CoIr3Ni2Si3 (I-4m2)

This crystal was built from CoPt3Ni2Si3 (I-4m2; itself made from NiSi2 by substitution) by replacing Pt by Pd, then replacing Pd by Ir.

VASP relaxed the cell in PBEsol, with PBE PAW potentials (Si, Co, Ni, Ir), a 500 eV cutoff, Gaussian smearing of 0.1 eV. That geometry also served for r2SCAN (VASP).

Computing times, on virtual CPUs of a shared Intel Xeon server
Method | k-points | One run
PBEsol (VASP) | 8×8×8 | 3 min on 4 CPUs
r2SCAN (VASP) | 8×8×8 | 12 min on 4 CPUs
One run is the wall time to compute the 9-atom cell from scratch, at fixed geometry with those k-points, plus any analysis of its bands, orbitals and charges, which differs between methods.

A machine-learned potential finds that this structure, once disturbed, distorts and gains at least 327 meV per atom. The density of states is a broadened average over interpolated bands, and can be 20% or more from the value at the Fermi level itself. Bulk CoIr3Ni2Si3 was computed with parallel spins. At its relaxed geometry under PBEsol, one antiparallel start ends about 50 meV per magnetic atom higher, and no other order was tried.

Formation energy (eV/atom): PBEsol gives −0.024
Spin moment per atom (μB): PBEsol gives 0.15, r2SCAN gives 0.32
Volume per atom (Å³): PBEsol gives 13.78
Density of states at E_F (states/eV per atom): PBEsol gives 1.07, r2SCAN gives 0.85

It has no band gap in PBEsol, and the states at the Fermi level are mainly Ir d, Ni d and Co d. The machine-learned potential PET-OMat-S has no result, as it relaxes the crystal to another structure.

data_CoIr3Ni2Si3
_symmetry_space_group_name_H-M 'I-4m2'
_symmetry_Int_Tables_number 119
_cell_length_a 3.874
_cell_length_b 3.874
_cell_length_c 16.518
_cell_angle_alpha 90
_cell_angle_beta 90
_cell_angle_gamma 90
loop_
_atom_site_label
_atom_site_fract_x
_atom_site_fract_y
_atom_site_fract_z
Si1 0 0.5 0.25
Si2 0.5 0 0.0847
Co1 0 0 0
Ni1 0 0 0.3344
Ir1 0 0.5 0.0807
Ir2 0.5 0 0.25